Crystal record: Cr2WMoS8 (P3m1)

Cr2WMoS8 was modelled from V2WMoS8 (P3m1; itself made from MoS2 by substitution) by replacing V by Cr.

PBE+D3(BJ): plane-wave DFT (GPAW), gave the structure

Computing times, on virtual CPUs of a shared server
Method | k-points | One run
PBE+D3(BJ) (GPAW) | 11×11×1 | 2.5 min on 8 CPUs
r2SCAN+rVV10 (VASP) | 11×11×1 | not given
One run is the wall time to compute the 12-atom cell from scratch, at fixed geometry with those k-points, plus any analysis of its bands, orbitals and charges, which differs between methods.

The properties listed below are for a state without spin. Of similar compositions that were left so, about one in seven turned out to have a magnetic state that lies lower, so the missing moment may come from the set-up. Spin-orbit coupling is left out of the properties listed below, though the crystal holds W. The formation energy's elemental references include the S8 molecule.

Band gap (eV): PBE+D3(BJ) gives 0.18
Formation energy (eV/atom): PBE+D3(BJ) gives −0.893
Volume per atom (Å³): PBE+D3(BJ) gives 16.48

The crystal is trigonal, P3m1 (No. 156), with a = 3.090 Å, c = 23.913 Å. Its sites are S 1b (1/3, 2/3, 0.3165), 1a (0, 0, 0.1937), 1b (1/3, 2/3, 0.4377), 1a (0, 0, 0.0610), 1b (1/3, 2/3, 0.8060), 1a (0, 0, 0.6833), 1b (1/3, 2/3, 0.9398), 1a (0, 0, 0.5620); Cr 1a (0, 0, 0.3771), 1b (1/3, 2/3, 0.6226); Mo 1b (1/3, 2/3, 0.1274); W 1a (0, 0, 0.8729). Cr has 6 S at 2.30 Å; Mo has 6 S at 2.39 Å; W has 6 S at 2.40 Å.